Computed properties of SnSi3O8 (Immm)

This crystal was derived from GeSi3O8 (Immm; itself made from SiO2 by substitution) by replacing Ge by Sn.

Our DFT code relaxed the cell in PBE, with our DFT code's soft PAW datasets, plane waves to 420 eV, Gaussian smearing of 0.02 eV. That geometry also served for the hybrid PBE0@PBE (GPAW). A copy was also relaxed with the machine-learned potential SevenNet-l3i5 and r2SCAN (our DFT code).

Computing times, on virtual CPUs of a shared Intel Xeon (Granite Rapids) server
Method | k-points | One run
PBE (our DFT code) | 6×6×6 | 58 s on 1 CPU
r2SCAN (our DFT code) | 6×6×6 | 38 s on 1 CPU
PBE0@PBE (GPAW) | 4×4×4 | not given
SevenNet-l3i5 | n/a | 1.7 s on 1 CPU
One run is the wall time to compute the 12-atom cell from scratch, at fixed geometry with those k-points, plus any analysis of its bands, orbitals and charges, which differs between methods.

The crystal is orthorhombic (Immm). Its primitive cell in extended XYZ format, in Å:
12
Lattice="2.8405 -3.1651 -3.0588 -2.8405 -3.1651 3.0588 -2.8405 3.1651 -3.0588" pbc="T T T"
O 0 -2.029 0
O -1.262 -3.165 -1.822
O 0 -4.301 0
O -4.102 0 -1.237
O -2.841 -2.001 0
O 1.262 -3.165 -1.822
O 0 -1.164 -3.059
O -1.579 0 -1.237
Si -1.391 -3.165 0
Si -1.449 0 -3.059
Si -2.841 0 0
Sn 0 0 0

Si has 6 O at 1.77 to 2.00 Å; Sn has 6 O at 2.01 to 2.03 Å.

Property | PBE | PBE0@PBE | SevenNet-l3i5 | r2SCAN
Band gap (eV) | 3.29 | 5.98 | n/a | 4.56
Formation energy (eV/atom) | −2.223 | n/a | −2.243 | −2.498
Volume per atom (Å³) | 9.17 | n/a | 9.09 | 8.85
Bulk modulus (GPa) | 232 | n/a | 229 | 272
Harmonic-mean electron mass (m_e) | 0.332 | n/a | n/a | 0.365
Harmonic-mean hole mass (m_e) | 1.40 | n/a | n/a | 1.35

In PBE the gap is direct; the valence edge is mainly O p; the conduction edge is mainly O s and Si s.

At 0 K, PBE finds it unstable, with imaginary vibration at the zone centre (down to 137i cm⁻¹).